Relaxed structures: Sc4PtZnAlGa

In Sc4PtZnAlGa, every Zn atom was replaced by Cd or In. Each began in the structure of Sc4PtZnAlGa, and the atoms and the lattice relaxed within its symmetry.

Sc4PtCdAlGa (R3m), unstable to distortion according to a learned potential, relaxed in PBEsol (GPAW):
{"group": "R3m", "cell": {"a": 4.742, "c": 23.302}, "sites": [["Al", "3a", 0, 0, 0.7521], ["Cd", "3a", 0, 0, 0.4969], ["Ga", "3a", 0, 0, 0.2437], ["Pt", "3a", 0, 0, 0.0081], ["Sc", "3a", 0, 0, 0.1215], ["Sc", "3a", 0, 0, 0.3677], ["Sc", "3a", 0, 0, 0.6273], ["Sc", "3a", 0, 0, 0.8826]]}

Sc4PtInAlGa (R3m), unstable to distortion according to a learned potential, relaxed in PBEsol (GPAW):
{"group": "R3m", "cell": {"a": 4.735, "c": 23.605}, "sites": [["Al", "3a", 0, 0, 0.7483], ["Ga", "3a", 0, 0, 0.2459], ["In", "3a", 0, 0, 0.4968], ["Pt", "3a", 0, 0, 0.0122], ["Sc", "3a", 0, 0, 0.1223], ["Sc", "3a", 0, 0, 0.367], ["Sc", "3a", 0, 0, 0.6266], ["Sc", "3a", 0, 0, 0.8809]]}

Sc4PtCdAlGa (R3m), held on the lattice of Sc4PtZnAlGa, relaxed in r2SCAN (VASP):
{"group": "R3m", "cell": {"a": 4.71, "c": 23.318}, "sites": [["Al", "3a", 0, 0, 0.2481], ["Cd", "3a", 0, 0, 0.5036], ["Ga", "3a", 0, 0, 0.7567], ["Pt", "3a", 0, 0, 0.9907], ["Sc", "3a", 0, 0, 0.1174], ["Sc", "3a", 0, 0, 0.3728], ["Sc", "3a", 0, 0, 0.6327], ["Sc", "3a", 0, 0, 0.8779]]}

Sc4PtCdAlGa (R3m), held on the lattice of Sc4PtZnAlGa, relaxed in PBEsol (GPAW):
{"group": "R3m", "cell": {"a": 4.672, "c": 23.01}, "sites": [["Al", "3a", 0, 0, 0.2479], ["Cd", "3a", 0, 0, 0.5031], ["Ga", "3a", 0, 0, 0.756], ["Pt", "3a", 0, 0, 0.9925], ["Sc", "3a", 0, 0, 0.1178], ["Sc", "3a", 0, 0, 0.373], ["Sc", "3a", 0, 0, 0.6319], ["Sc", "3a", 0, 0, 0.878]]}
